Relaxed structures: Ti2CoIn

Films of Ti2CoIn with (100) faces were cut to different thicknesses. Each has the bulk's composition, and bare surfaces. Indices refer to the conventional cell of the ordered crystal (C2/m). The in-plane lattice was held at the bulk's, and all atoms relaxed.

The (100) surface of Ti2CoIn (C2/m), 6.2 Å film, relaxed in r2SCAN:
8
Lattice="3.0947 0.0003 0 -0.0017 6.9329 0 0 0 18.7885" pbc="T T F"
Ti 1.546 1.862 6.756
In 3.092 6.473 7.702
Co 3.093 2.282 8.246
Ti 1.545 4.265 8.909
Ti 1.546 1.226 9.88
Co 3.093 3.21 10.543
In 3.092 5.951 11.087
Ti 1.545 3.629 12.033

The (100) surface of Ti2CoIn (C2/m), 6.2 Å film, relaxed in PBEsol:
8
Lattice="3.0817 0.0003 0 -0.0017 6.8885 0 0 0 18.7885" pbc="T T F"
Ti 1.54 1.836 6.759
In 3.079 6.445 7.763
Co 3.08 2.293 8.238
Ti 1.539 4.215 8.878
Ti 1.54 1.241 9.91
Co 3.08 3.163 10.55
In 3.079 5.9 11.025
Ti 1.539 3.62 12.03

The (100) surface of Ti2CoIn (C2/m), 18.5 Å film, relaxed in r2SCAN:
24
Lattice="3.0947 0.0003 0 -0.0017 6.9329 0 0 0 31.0915" pbc="T T F"
Ti 1.545 1.887 6.656
In 3.092 6.544 7.737
Co 3.093 2.326 8.116
Ti 1.545 4.212 8.769
Ti 1.545 1.357 10.016
Co 3.092 3.168 10.453
In 3.092 5.843 10.841
Ti 1.545 3.559 12.23
Ti 3.092 1.259 12.633
In 1.544 5.905 14.053
Co 1.545 1.631 14.365
Ti 3.092 3.408 14.828
Ti 3.093 0.642 16.264
Co 1.545 2.419 16.726
In 1.544 5.077 17.038
Ti 3.092 2.791 18.458
Ti 1.545 0.49 18.861
In 3.091 5.139 20.251
Co 3.092 0.881 20.638
Ti 1.544 2.692 21.076
Ti 1.543 6.77 22.322
Co 3.092 1.724 22.975
In 3.091 4.439 23.355
Ti 1.544 2.163 24.436

The (100) surface of Ti2CoIn (C2/m), 18.5 Å film, relaxed in PBEsol:
24
Lattice="3.0817 0.0003 0 -0.0017 6.8885 0 0 0 31.0915" pbc="T T F"
Ti 1.539 1.852 6.751
In 3.079 6.479 7.828
Co 3.08 2.292 8.216
Ti 1.538 4.168 8.854
Ti 1.539 1.314 10.081
Co 3.079 3.125 10.534
In 3.079 5.786 10.902
Ti 1.538 3.53 12.284
Ti 3.079 1.233 12.659
In 1.537 5.864 14.062
Co 1.539 1.622 14.376
Ti 3.079 3.395 14.843
Ti 3.08 0.628 16.248
Co 1.538 2.401 16.716
In 1.538 5.048 17.029
Ti 3.079 2.791 18.433
Ti 1.539 0.494 18.808
In 3.078 5.126 20.189
Co 3.079 0.899 20.557
Ti 1.538 2.709 21.01
Ti 1.537 6.744 22.237
Co 3.079 1.731 22.876
In 3.078 4.433 23.263
Ti 1.538 2.172 24.341
